Crystal record: PdCo3GeSi3 (Pm)

This crystal was modelled from PdNi3GeSi3 (Pm; itself made from NiSi by substitution) by replacing Ni by Co.

PBE: plane-wave DFT (Quantum ESPRESSO), gave the structure
SevenNet-l3i5: machine-learned potential, relaxed for itself
LAK: meta-GGA DFT (VASP), at the PBE geometry

Computing times, on virtual CPUs of a shared server
Method | k-points | One run
PBE (Quantum ESPRESSO) | 7×10×6 | 2.1 min on 8 CPUs
LAK (VASP) | 7×10×6 | not given
SevenNet-l3i5 | n/a | under 1 s on 1 CPU
One run is the wall time to compute the 8-atom cell from scratch, at fixed geometry with those k-points, plus any analysis of its bands, orbitals and charges, which differs between methods.

The density of states is a broadened average over interpolated bands, and can be 20% or more from the value at the Fermi level itself. The properties listed below are for a state with no moment on Co.

The crystal is monoclinic (Pm). Its primitive cell in extended XYZ format, in Å:
8
Lattice="5.3313 0 0.0242 0 3.1934 0 0.0255 0 6.0599" pbc="T T T"
Si 1.062 0 2.538
Si 1.802 1.597 5.7
Si 3.616 0 0.498
Co 2.665 0 4.253
Co 2.618 1.597 1.785
Co 0.006 1.597 1.226
Ge 4.267 1.597 3.379
Pd 0.061 0 4.934

Formation energy (eV/atom): PBE gives −0.425, SevenNet-l3i5 gives −0.460
Volume per atom (Å³): PBE gives 12.90, SevenNet-l3i5 gives 12.94
Bulk modulus (GPa): SevenNet-l3i5 gives 153
Density of states at E_F (states/eV per atom): PBE gives 0.35, LAK gives 0.26

It has no band gap in PBE, and the states at the Fermi level are mainly Co d.

At 0 K, SevenNet-l3i5 finds no imaginary vibration in a supercell of 16 atoms.